Relaxed structures: CsAlTe2

In CsAlTe2 at 8 GPa, every Te atom was replaced by S or Se. Each began in the structure of CsAlTe2, and the atoms and the lattice relaxed at 8 GPa within its symmetry.

CsAlTe2 (Immm), at 8 GPa, relaxed in PBEsol (ABINIT):
{"group": "Immm", "cell": {"a": 6.032, "b": 7.339, "c": 10.781}, "sites": [["Al", "4e", 0.2499, 0.5, 0.5], ["Cs", "4i", 0, 0, 0.3336], ["Te", "4g", 0, 0.28, 0], ["Te", "4j", 0, 0.5, 0.3086]]}

CsAlTe2 (Immm), at 8 GPa, relaxed in LDA (GPAW):
{"group": "Immm", "cell": {"a": 5.965, "b": 7.278, "c": 10.681}, "sites": [["Al", "4e", 0.2496, 0, 0], ["Cs", "4i", 0, 0, 0.3348], ["Te", "4g", 0, 0.2806, 0], ["Te", "4j", 0, 0.5, 0.3082]]}

CsAlTe2 (Immm), at 8 GPa, relaxed in TPSS (VASP):
{"group": "Immm", "cell": {"a": 6.082, "b": 7.421, "c": 10.92}, "sites": [["Al", "4e", 0.2491, 0, 0], ["Cs", "4i", 0, 0, 0.3335], ["Te", "4g", 0, 0.2774, 0], ["Te", "4j", 0, 0.5, 0.3114]]}

CsAlS2 (Immm), at 8 GPa, relaxed in HSE06 (VASP):
{"group": "Immm", "cell": {"a": 5.533, "b": 6.699, "c": 10.326}, "sites": [["Al", "4e", 0.2476, 0, 0], ["Cs", "4i", 0, 0, 0.3286], ["S", "4g", 0, 0.2588, 0], ["S", "4j", 0, 0.5, 0.3337]]}

CsAlS2 (Immm), at 8 GPa, relaxed in PBEsol (ABINIT):
{"group": "Immm", "cell": {"a": 5.518, "b": 6.623, "c": 10.114}, "sites": [["Al", "4e", 0.2477, 0, 0], ["Cs", "4i", 0, 0, 0.3288], ["S", "4g", 0, 0.2642, 0], ["S", "4j", 0, 0.5, 0.3288]]}

CsAlS2 (Immm), at 8 GPa, relaxed in r2SCAN (VASP):
{"group": "Immm", "cell": {"a": 5.531, "b": 6.718, "c": 10.332}, "sites": [["Al", "4e", 0.2477, 0, 0], ["Cs", "4i", 0, 0, 0.3296], ["S", "4g", 0, 0.2584, 0], ["S", "4j", 0, 0.5, 0.3337]]}

CsAlS2 (Immm), at 8 GPa, relaxed in LDA (GPAW):
{"group": "Immm", "cell": {"a": 5.473, "b": 6.557, "c": 9.966}, "sites": [["Al", "4e", 0.2478, 0, 0], ["Cs", "4i", 0, 0, 0.3294], ["S", "4g", 0, 0.2656, 0], ["S", "4j", 0, 0.5, 0.3271]]}

CsAlS2 (Immm), at 8 GPa, relaxed in TPSS (VASP):
{"group": "Immm", "cell": {"a": 5.553, "b": 6.695, "c": 10.246}, "sites": [["Al", "4e", 0.2476, 0, 0], ["Cs", "4i", 0, 0, 0.3286], ["S", "4g", 0, 0.2605, 0], ["S", "4j", 0, 0.5, 0.3316]]}

CsAlSe2 (Immm), at 8 GPa, relaxed in HSE06 (VASP):
{"group": "Immm", "cell": {"a": 5.748, "b": 6.94, "c": 10.492}, "sites": [["Al", "4e", 0.2479, 0, 0], ["Cs", "4i", 0, 0, 0.3299], ["Se", "4g", 0, 0.267, 0], ["Se", "4j", 0, 0.5, 0.3247]]}

CsAlSe2 (Immm), at 8 GPa, relaxed in PBEsol (ABINIT):
{"group": "Immm", "cell": {"a": 5.723, "b": 6.864, "c": 10.281}, "sites": [["Al", "4e", 0.2482, 0, 0], ["Cs", "4i", 0, 0, 0.3302], ["Se", "4g", 0, 0.2724, 0], ["Se", "4j", 0, 0.5, 0.3194]]}

CsAlSe2 (Immm), at 8 GPa, relaxed in r2SCAN (VASP):
{"group": "Immm", "cell": {"a": 5.745, "b": 6.962, "c": 10.516}, "sites": [["Al", "4e", 0.2479, 0, 0], ["Cs", "4i", 0, 0, 0.3312], ["Se", "4g", 0, 0.2666, 0], ["Se", "4j", 0, 0.5, 0.3249]]}

CsAlSe2 (Immm), at 8 GPa, relaxed in LDA (GPAW):
{"group": "Immm", "cell": {"a": 5.673, "b": 6.802, "c": 10.156}, "sites": [["Al", "4e", 0.2482, 0, 0], ["Cs", "4i", 0, 0, 0.3309], ["Se", "4g", 0, 0.2732, 0], ["Se", "4j", 0, 0.5, 0.3182]]}

CsAlSe2 (Immm), at 8 GPa, relaxed in TPSS (VASP):
{"group": "Immm", "cell": {"a": 5.766, "b": 6.941, "c": 10.414}, "sites": [["Al", "4e", 0.248, 0, 0], ["Cs", "4i", 0, 0, 0.3301], ["Se", "4g", 0, 0.269, 0], ["Se", "4j", 0, 0.5, 0.3221]]}
